Relaxed structures: Hf3TaS2Se6

Sheets with different numbers of layers were taken from layered Hf3TaS2Se6, stacked as in the bulk. Each sheet stands free in vacuum, and its atoms and in-plane lattice relaxed.

A sheet of Hf3TaS2Se6 (P2/m), 1 layer, relaxed in r2SCAN+D3(BJ):
12
Lattice="12.6827 0 0 0 3.6525 0 0 0 16.2797" pbc="T T F"
Se 5.265 1.826 6.5
Se 8.506 0 6.563
Se 11.57 1.826 6.566
S 2.069 0 6.734
Hf 6.316 0 8.114
Hf 3.151 1.826 8.14
Ta 9.492 1.826 8.14
Hf 12.669 0 8.166
S 4.233 0 9.546
Se 10.479 0 9.717
Se 7.414 1.826 9.714
Se 1.036 1.826 9.779

A sheet of Hf3TaS2Se6 (P2/m), 1 layer, relaxed in rVV10:
12
Lattice="12.812 0 0 0 3.6905 0 0 0 16.2797" pbc="T T F"
Se 8.587 0 6.532
Se 5.32 1.845 6.472
Se 11.689 1.845 6.534
S 2.093 0 6.715
Hf 6.377 0 8.12
Hf 3.183 1.845 8.14
Ta 9.589 1.845 8.14
Hf 12.801 0 8.16
S 4.273 0 9.564
Se 10.591 0 9.747
Se 7.489 1.845 9.746
Se 1.046 1.845 9.808

A sheet of Hf3TaS2Se6 (P2/m), 2 layers, relaxed in r2SCAN+D3(BJ):
24
Lattice="12.6653 0 0 0 3.6477 0 0 0 22.4295" pbc="T T F"
Se 5.264 1.824 6.505
Se 11.535 1.824 6.546
Se 8.48 0 6.562
S 2.068 0 6.717
Hf 6.305 0 8.128
Hf 12.641 0 8.136
Hf 3.146 1.824 8.127
Ta 9.465 1.824 8.143
S 4.215 0 9.551
Se 10.466 0 9.706
Se 1.026 1.824 9.747
Se 7.404 1.824 9.727
Se 2.121 0 12.723
Se 5.182 1.824 12.702
Se 11.561 1.824 12.682
S 8.371 0 12.878
Hf 6.282 0 14.301
Hf 12.611 0 14.293
Ta 3.122 1.824 14.286
Hf 9.441 1.824 14.303
S 10.518 0 15.712
Se 4.107 0 15.868
Se 1.051 1.824 15.884
Se 7.323 1.824 15.925

A sheet of Hf3TaS2Se6 (P2/m), 2 layers, relaxed in rVV10:
24
Lattice="12.8038 0 0 0 3.6886 0 0 0 22.4295" pbc="T T F"
Se 8.566 0 6.53
Se 5.324 1.844 6.475
Se 11.659 1.844 6.511
S 2.095 0 6.697
Hf 6.372 0 8.134
Hf 12.78 0 8.124
Hf 3.181 1.844 8.123
Ta 9.564 1.844 8.145
S 4.258 0 9.57
Se 10.586 0 9.736
Se 1.036 1.844 9.771
Se 7.483 1.844 9.762
Se 2.138 0 12.693
Se 5.241 1.844 12.667
Se 11.688 1.844 12.659
S 8.466 0 12.86
Hf 6.352 0 14.295
Hf 12.748 0 14.305
Ta 3.16 1.844 14.285
Hf 9.543 1.844 14.307
S 10.629 0 15.733
Se 4.158 0 15.899
Se 1.065 1.844 15.919
Se 7.4 1.844 15.954
